Relaxed structures: PbAl2ZrO6

In PbAl2ZrO6, every Pb atom was replaced by Mg, Ca or Sr. Each began in the structure of PbAl2ZrO6, and the atoms and the lattice relaxed within its symmetry.

CaAl2ZrO6 (P4/mmm), unstable to distortion according to a learned potential, relaxed in PBEsol (VASP):
{"group": "P4/mmm", "cell": {"a": 3.64, "c": 7.338}, "sites": [["Al", "2g", 0, 0, 0.2494], ["Ca", "1d", 0.5, 0.5, 0.5], ["O", "1a", 0, 0, 0], ["O", "1b", 0, 0, 0.5], ["O", "4i", 0, 0.5, 0.2214], ["Zr", "1c", 0.5, 0.5, 0]]}

CaAl2ZrO6 (P4/mmm), held on the lattice of PbAl2ZrO6, relaxed in PBEsol (VASP):
{"group": "P4/mmm", "cell": {"a": 3.688, "c": 7.452}, "sites": [["Al", "2g", 0, 0, 0.2479], ["Ca", "1d", 0.5, 0.5, 0.5], ["O", "1a", 0, 0, 0], ["O", "1b", 0, 0, 0.5], ["O", "4i", 0, 0.5, 0.2197], ["Zr", "1c", 0.5, 0.5, 0]]}
